Tetragonal Cr5Ir4 from first principles

Cr5Ir4 was built from Fe5Ir4 (I4/mmm) by replacing Fe by Cr.

r2SCAN: meta-GGA DFT (our DFT code), gave the structure
HSE06: hybrid DFT (our DFT code), relaxed for itself
PBEsol: plane-wave DFT (our DFT code), relaxed for itself
MACE-MPA-0: machine-learned potential, relaxed for itself

Computing times, on virtual CPUs of a shared AMD EPYC server
Method | k-points | One run
r2SCAN (our DFT code) | 9×9×9 | 58 s on 1 CPU
PBEsol (our DFT code) | 9×9×9 | 44 s on 1 CPU
mBEEF (VASP) | 9×9×9 | not given
r2SCAN+rVV10 (our DFT code) | 9×9×9 | 35 s on 1 CPU
HSE06 (our DFT code) | 9×9×9 | 32 s on 16 CPUs
MACE-MPA-0 | n/a | under 1 s on 1 CPU
PBEsol+DMFT (w2dynamics) | 10×10×10 | not given
One run is the wall time to compute the 9-atom cell from scratch, at fixed geometry with those k-points, plus any analysis of its bands, orbitals and charges, which differs between methods. DMFT's k-points and times are for primitive cells, which can have fewer atoms, and one run covers its bands and all the iterations of its loop.

The properties listed below are for a state with no moment on Cr. HSE06 tends to make a metal's bands too wide and its moments too large, so a GGA is often nearer to measurement. The density of states is a broadened average over interpolated bands, and can be 20% or more from the value at the Fermi level itself.

The crystal is tetragonal (I4/mmm). Its primitive cell in extended XYZ format, in Å:
9
Lattice="0 1.8362 -5.5997 0 1.8362 5.5997 5.5997 -1.8362 0" pbc="T T T"
Cr 0 0 0
Cr 1.877 0 1.877
Cr 3.723 0 3.723
Cr 1.877 0 -1.877
Cr 3.723 0 -3.723
Ir 3.745 0 0
Ir 1.855 1.836 0
Ir 0 1.836 1.855
Ir 0 1.836 -1.855

Property | r2SCAN | HSE06 | PBEsol | MACE-MPA-0
Formation energy (eV/atom) | 0.112 | 0.634 | −0.049 | −0.064
Volume per atom (Å³) | 12.79 | 12.59 | 12.64 | 13.20
Bulk modulus (GPa) | n/a | n/a | n/a | 197
Density of states within 0.4 eV of E_F (states/eV per atom) | 1.17 | 0.80 | 1.24 | n/a

It has no band gap in r2SCAN, and the states at the Fermi level are mainly Cr d and Ir d. It has none in HSE06 either. Dynamical mean-field theory (PBEsol+DMFT in w2dynamics; U = 4.5 eV and J = 0.7 eV on Cr d) describes the paramagnet at 600 K. Such results depend on U and J. The paramagnet is a Fermi liquid. It has a mass enhancement of 1.5 and no large unscreened d moment.

At 0 K, r2SCAN finds a vibration that is very soft or unstable. In r2SCAN it is unstable against its elements.